Relaxed structures: RbPbBr3

In RbPbBr3, every Br atom was replaced by Cl or I. Each began in the structure of RbPbBr3, and the atoms and the lattice relaxed within its symmetry.

RbPbBr3 (R-3c), relaxed in r2SCAN+SOC:
{"group": "R-3c", "cell": {"a": 8.354, "c": 19.519}, "sites": [["Br", "18e", 0, 0.4128, 0.25], ["Pb", "6b", 0, 0, 0], ["Rb", "6a", 0, 0, 0.25]]}

RbPbCl3 (R-3c), relaxed in HSE06:
{"group": "R-3c", "cell": {"a": 7.977, "c": 18.997}, "sites": [["Cl", "18e", 0, 0.4131, 0.25], ["Pb", "6b", 0, 0, 0], ["Rb", "6a", 0, 0, 0.25]]}

RbPbCl3 (R-3c), relaxed in PBEsol:
{"group": "R-3c", "cell": {"a": 7.893, "c": 18.559}, "sites": [["Cl", "18e", 0, 0.4111, 0.25], ["Pb", "6b", 0, 0, 0], ["Rb", "6a", 0, 0, 0.25]]}

RbPbCl3 (R-3c), relaxed in r2SCAN:
{"group": "R-3c", "cell": {"a": 7.981, "c": 18.645}, "sites": [["Cl", "18e", 0, 0.4118, 0.25], ["Pb", "6b", 0, 0, 0], ["Rb", "6a", 0, 0, 0.25]]}

RbPbCl3 (R-3c), relaxed in r2SCAN+SOC:
{"group": "R-3c", "cell": {"a": 7.975, "c": 18.625}, "sites": [["Cl", "18e", 0, 0.4126, 0.25], ["Pb", "6b", 0, 0, 0], ["Rb", "6a", 0, 0, 0.25]]}

RbPbI3 (R-3c), unstable to distortion according to a learned potential, relaxed in PBEsol:
{"group": "R-3c", "cell": {"a": 8.818, "c": 20.484}, "sites": [["I", "18e", 0, 0.4102, 0.25], ["Pb", "6b", 0, 0, 0], ["Rb", "6a", 0, 0, 0.25]]}

RbPbI3 (R-3c), unstable to distortion according to a learned potential, relaxed in r2SCAN:
{"group": "R-3c", "cell": {"a": 8.928, "c": 20.882}, "sites": [["I", "18e", 0, 0.4112, 0.25], ["Pb", "6b", 0, 0, 0], ["Rb", "6a", 0, 0, 0.25]]}

RbPbI3 (R-3c), unstable to distortion according to a learned potential, relaxed in r2SCAN+SOC:
{"group": "R-3c", "cell": {"a": 8.926, "c": 20.88}, "sites": [["I", "18e", 0, 0.4121, 0.25], ["Pb", "6b", 0, 0, 0], ["Rb", "6a", 0, 0, 0.25]]}

RbPbCl3 (R-3c), held on the lattice of RbPbBr3, relaxed in HSE06:
{"group": "R-3c", "cell": {"a": 8.357, "c": 19.853}, "sites": [["Cl", "18e", 0, 0.4298, 0.25], ["Pb", "6b", 0, 0, 0], ["Rb", "6a", 0, 0, 0.25]]}

RbPbCl3 (R-3c), held on the lattice of RbPbBr3, relaxed in PBEsol:
{"group": "R-3c", "cell": {"a": 8.268, "c": 19.34}, "sites": [["Cl", "18e", 0, 0.4281, 0.25], ["Pb", "6b", 0, 0, 0], ["Rb", "6a", 0, 0, 0.25]]}

RbPbCl3 (R-3c), held on the lattice of RbPbBr3, relaxed in r2SCAN:
{"group": "R-3c", "cell": {"a": 8.36, "c": 19.532}, "sites": [["Cl", "18e", 0, 0.4292, 0.25], ["Pb", "6b", 0, 0, 0], ["Rb", "6a", 0, 0, 0.25]]}

RbPbCl3 (R-3c), held on the lattice of RbPbBr3, relaxed in r2SCAN+SOC:
{"group": "R-3c", "cell": {"a": 8.354, "c": 19.517}, "sites": [["Cl", "18e", 0, 0.4303, 0.25], ["Pb", "6b", 0, 0, 0], ["Rb", "6a", 0, 0, 0.25]]}
